In3Al3As3Bi2Sb (Cm)

This crystal was derived from GaAlAsSb (R3m; itself made from AlSb by substitution) by replacing 66.7% of the Sb by Bi in an ordered pattern, then replacing Ga by In.

Method
We optimised the atoms and lattice with plane-wave PBE in VASP, keeping the symmetry. For comparison we relaxed it with the machine-learned potential MACE-MPA-0.

Computing times, on virtual CPUs of a shared server
Method | k-points | One run
PBE (VASP) | 5×5×5 | 3.9 min on 4 CPUs
MS2 (VASP) | 5×5×5 | 5.4 min on 8 CPUs
MACE-MPA-0 | n/a | under 1 s on 1 CPU
One run is the wall time to compute the 12-atom cell from scratch, at fixed geometry with those k-points, plus any analysis of its bands, orbitals and charges, which differs between methods.

The density of states is a broadened average over interpolated bands, and can be 20% or more from the value at the Fermi level itself.

Structure
data_In3Al3As3Bi2Sb
_symmetry_space_group_name_H-M 'Cm'
_symmetry_Int_Tables_number 8
_cell_length_a 7.618
_cell_length_b 13.197
_cell_length_c 7.749
_cell_angle_alpha 90
_cell_angle_beta 109.13
_cell_angle_gamma 90
loop_
_atom_site_label
_atom_site_fract_x
_atom_site_fract_y
_atom_site_fract_z
Al1 0.1594 0.1667 0.978
Al2 0.6619 0 0.9859
In1 0.1766 0.3372 0.5244
In2 0.1705 0 0.5232
As1 0.2968 0.3342 0.8905
As2 0.2967 0 0.8899
Bi1 0.2845 0.1677 0.3549
Sb1 0.7862 0 0.3557

Properties
Property | Method and value
Formation energy (eV/atom) | PBE gives −0.095, MACE-MPA-0 gives −0.082
Volume per atom (Å³) | PBE gives 30.67, MACE-MPA-0 gives 30.33
Bulk modulus (GPa) | MACE-MPA-0 gives 41
Density of states within 0.4 eV of E_F (states/eV per atom) | PBE gives 0.13

It has no band gap in PBE.

Stability
At 0 K, MACE-MPA-0 finds no imaginary vibration at the zone centre.